Relaxed structures: Al2AsSb

One point defect at a time was put into Al2AsSb: Al-on-As antisite (site 2 of 2); H interstitial. The perfect cell has 48 atoms. Its lattice was held, and the atoms relaxed.

A neutral Al-on-As antisite (site 2 of 2) in Al2AsSb (Pmm2), 48-atom cell, relaxed in r2SCAN:
48
Lattice="-8.3862 0 -5.8966 8.3862 0 -5.8966 0 -12.6269 0" pbc="T T T"
Al 0.004 -8.222 -11.715
Sb -2.074 -12.609 -10.303
As -2.072 -8.28 -10.323
Sb 2.097 -0.009 -10.289
Al 2.097 -10.28 -8.972
Al -2.076 -2.298 -8.983
Al -2.088 -10.321 -8.935
Al 2.097 -2.306 -8.872
Al -2.079 -6.332 -8.786
Al 2.097 -6.298 -8.654
Sb -4.202 -10.377 -7.367
Sb 0.013 -10.359 -7.365
Sb 4.18 -10.359 -7.365
As -4.157 -6.345 -7.416
Sb -4.172 -2.261 -7.381
As -0.021 -6.319 -7.327
As 4.214 -6.319 -7.327
Sb -0.031 -2.237 -7.324
Sb 4.224 -2.237 -7.324
Al -0.013 -12.604 -5.976
Al 4.207 -12.604 -5.976
Al -4.204 -0.013 -6.006
Al -4.197 -8.222 -5.819
Al -0.012 -8.237 -5.775
Al 4.205 -8.237 -5.775
Al -4.111 -4.439 -5.84
Al 0.014 -4.394 -5.779
Al 4.18 -4.394 -5.779
Al 8.304 -4.439 -5.84
Al -6.29 -4.354 -4.537
Sb -2.12 -12.609 -4.406
As -2.121 -8.28 -4.426
As 2.097 -8.257 -4.416
As -6.29 -8.189 -4.43
As -2.06 -4.372 -4.416
As 2.097 -4.369 -4.408
As 6.253 -4.372 -4.416
Sb 2.097 -0.002 -4.413
Al 2.097 -10.327 -3.063
Al -2.117 -2.298 -3.086
Al 2.097 -2.303 -3.052
Al -2.105 -10.321 -3.039
Al -2.114 -6.332 -2.89
Al 2.097 -6.315 -2.858
Sb 0.009 -10.377 -1.47
As -0.037 -6.345 -1.519
Sb -0.021 -2.261 -1.485
Al 0.011 -0.013 -0.11

A neutral Al-on-As antisite (site 2 of 2) in Al2AsSb (Pmm2), 48-atom cell, relaxed in PBEsol:
48
Lattice="-8.3691 0 -5.8762 8.3691 0 -5.8762 0 -12.6105 0" pbc="T T T"
Al 0.008 -8.207 -11.674
Sb -2.068 -12.588 -10.266
As -2.065 -8.271 -10.29
Sb 2.092 -0.022 -10.237
Al 2.092 -10.26 -8.957
Al -2.073 -2.29 -8.957
Al -2.084 -10.307 -8.9
Al -2.071 -6.327 -8.757
Al 2.092 -2.333 -8.847
Al 2.092 -6.27 -8.617
As -4.145 -6.337 -7.397
Sb -4.199 -10.362 -7.337
Sb 0.02 -10.341 -7.34
Sb 4.164 -10.341 -7.34
As -0.023 -6.31 -7.304
As 4.207 -6.31 -7.304
Sb -4.16 -2.265 -7.35
Sb -0.032 -2.234 -7.298
Sb 4.217 -2.234 -7.298
Al -0.012 -12.584 -5.96
Al 4.197 -12.584 -5.96
Al -4.203 -0.016 -5.986
Al -4.192 -8.207 -5.798
Al -0.012 -8.224 -5.752
Al 4.197 -8.224 -5.752
Al -4.094 -4.44 -5.817
Al 0.015 -4.388 -5.758
Al 4.17 -4.388 -5.758
Al 8.279 -4.44 -5.817
Al -6.277 -4.367 -4.542
Sb -2.117 -12.588 -4.39
As -2.12 -8.271 -4.414
As -6.277 -8.156 -4.414
As 2.092 -8.239 -4.401
As -2.052 -4.368 -4.4
As 2.092 -4.364 -4.393
As 6.237 -4.368 -4.4
Sb 2.092 -0.006 -4.392
Al 2.092 -10.313 -3.06
Al -2.112 -2.29 -3.08
Al -2.101 -10.307 -3.024
Al 2.092 -2.303 -3.037
Al -2.114 -6.327 -2.881
Al 2.092 -6.303 -2.842
Sb 0.014 -10.362 -1.461
As -0.04 -6.337 -1.521
Sb -0.025 -2.265 -1.474
Al 0.018 -0.016 -0.11

A neutral H interstitial in Al2AsSb (Pmm2), 48-atom cell, relaxed in r2SCAN:
{"group": "Amm2", "cell": {"a": 12.627, "b": 16.772, "c": 11.793}, "sites": [["Al", "2b", 0.5, 0, 0.118], ["Al", "2b", 0.5, 0, 0.6184], ["Al", "4c", 0.1854, 0, 0.1368], ["Al", "4c", 0.1878, 0, 0.626], ["Al", "4d", 0, 0.0925, 0.9044], ["Al", "4d", 0, 0.1283, 0.3802], ["Al", "4e", 0.5, 0.2498, 0.6168], ["Al", "8f", 0.1771, 0.2481, 0.6391], ["Al", "8f", 0.3482, 0.1257, 0.8671], ["Al", "8f", 0.3492, 0.1261, 0.3661], ["As", "4c", 0.3454, 0, 0.7501], ["As", "4c", 0.3481, 0, 0.252], ["As", "4e", 0.5, 0.1248, 0.9987], ["As", "4e", 0.5, 0.1251, 0.4994], ["As", "8f", 0.3458, 0.2497, 0.748], ["H", "2a", 0, 0, 0.981], ["Sb", "2a", 0, 0, 0.2482], ["Sb", "2a", 0, 0, 0.7237], ["Sb", "4d", 0, 0.2377, 0.7625], ["Sb", "8f", 0.1791, 0.1269, 0.4965], ["Sb", "8f", 0.1811, 0.1261, 0.0029]]}

A neutral H interstitial in Al2AsSb (Pmm2), 48-atom cell, relaxed in PBEsol:
{"group": "Amm2", "cell": {"a": 12.61, "b": 16.738, "c": 11.752}, "sites": [["Al", "2b", 0.5, 0, 0.1178], ["Al", "2b", 0.5, 0, 0.6183], ["Al", "4c", 0.1854, 0, 0.1356], ["Al", "4c", 0.1884, 0, 0.6258], ["Al", "4d", 0, 0.0922, 0.905], ["Al", "4d", 0, 0.1281, 0.3793], ["Al", "4e", 0.5, 0.2498, 0.6161], ["Al", "8f", 0.1761, 0.2478, 0.64], ["Al", "8f", 0.3483, 0.126, 0.8667], ["Al", "8f", 0.3492, 0.1261, 0.3658], ["As", "4c", 0.3456, 0, 0.7506], ["As", "4c", 0.348, 0, 0.2518], ["As", "4e", 0.5, 0.1248, 0.9989], ["As", "4e", 0.5, 0.1249, 0.4995], ["As", "8f", 0.3458, 0.2498, 0.7475], ["H", "2a", 0, 0, 0.9863], ["Sb", "2a", 0, 0, 0.2464], ["Sb", "2a", 0, 0, 0.7231], ["Sb", "4d", 0, 0.236, 0.7648], ["Sb", "8f", 0.1789, 0.1271, 0.4961], ["Sb", "8f", 0.1812, 0.1268, 0.0026]]}
